Relaxed structures: SrLaI4

The outermost plane of I on both faces of a (001) film of SrLaI4 was replaced by P, S or Se. The film has 18 atoms in its cell. They relaxed, at the in-plane lattice that an earlier step gave it.

A (001) film of SrLaI4, about 9 Å thick, relaxed in PBE (VASP):
18
Lattice="9.1352 0.0001 0 -3.2593 8.5339 0 0 0 21.2335" pbc="T T F"
I -0.574 7.814 6.434
I 2.984 5.543 7.262
I 0.279 2.288 7.37
Sr 3.628 2.214 7.596
La 5.515 7.584 7.665
I 6.348 4.481 8.574
I 6.225 0.413 9.375
Sr -0.601 2.754 10.617
La 4.023 5.86 10.617
I -2.537 8.011 10.576
I 2.933 2.687 10.657
I 0.762 5.746 11.859
I 6.141 4.18 12.66
La 2.945 3.851 13.569
Sr -1.847 7.53 13.637
I 0.148 2.099 13.863
I 3.949 6.944 13.972
I 3.817 0.924 14.8

A (001) film of SrLaI4, about 9 Å thick, with P for the outermost I, relaxed in PBE (VASP):
18
Lattice="9.1352 0.0001 0 -3.2593 8.5339 0 0 0 21.3686" pbc="T T F"
P -0.326 8.044 6.697
I 0.235 2.301 7.415
La -2.737 7.619 7.373
I 2.899 5.655 7.554
Sr 3.628 2.131 7.679
I 6.291 4.524 8.705
I 6.058 0.535 9.746
I -2.691 8.062 10.583
Sr -0.674 2.804 10.684
La 3.739 6.055 10.684
I 2.83 2.813 10.785
I 0.588 5.859 11.623
I 6.08 4.219 12.664
Sr -1.769 7.56 13.69
I 3.814 6.983 13.815
I 0.121 2.135 13.953
La 3.227 3.013 13.996
P 3.69 0.61 14.671

A (001) film of SrLaI4, about 9 Å thick, with S for the outermost I, relaxed in PBE (VASP):
18
Lattice="9.1352 0.0001 0 -3.2593 8.5339 0 0 0 21.3686" pbc="T T F"
S -0.883 7.849 6.738
I 0.165 2.35 7.394
I 3.139 5.481 7.356
Sr 3.399 1.744 7.571
La 5.848 7.607 7.605
I 6.45 4.591 8.78
I 6.217 0.378 9.398
I 2.858 2.737 10.638
Sr -0.645 2.785 10.684
La 4 5.876 10.684
I -2.611 8.063 10.731
I 0.792 5.767 11.97
I 6.074 4.046 12.588
La 3.042 3.532 13.764
Sr -1.489 7.911 13.798
I 0.05 2.183 13.974
I 4.062 6.822 14.013
S 3.674 1.199 14.631

A (001) film of SrLaI4, about 9 Å thick, with Se for the outermost I, relaxed in PBE (VASP):
18
Lattice="9.1352 0.0001 0 -3.2593 8.5339 0 0 0 21.3686" pbc="T T F"
Se -0.791 7.818 6.631
I 0.17 2.35 7.417
I 3.108 5.508 7.353
Sr 3.431 1.869 7.551
La 5.819 7.607 7.61
I 6.408 4.565 8.764
I 6.233 0.383 9.412
I 2.882 2.725 10.652
Sr -0.645 2.784 10.684
La 3.989 5.884 10.684
I -2.591 8.045 10.717
I 0.793 5.75 11.956
I 6.084 4.094 12.604
La 3.032 3.559 13.759
Sr -1.595 7.837 13.817
I 0.052 2.178 13.952
I 4.026 6.841 14.015
Se 3.735 1.125 14.738
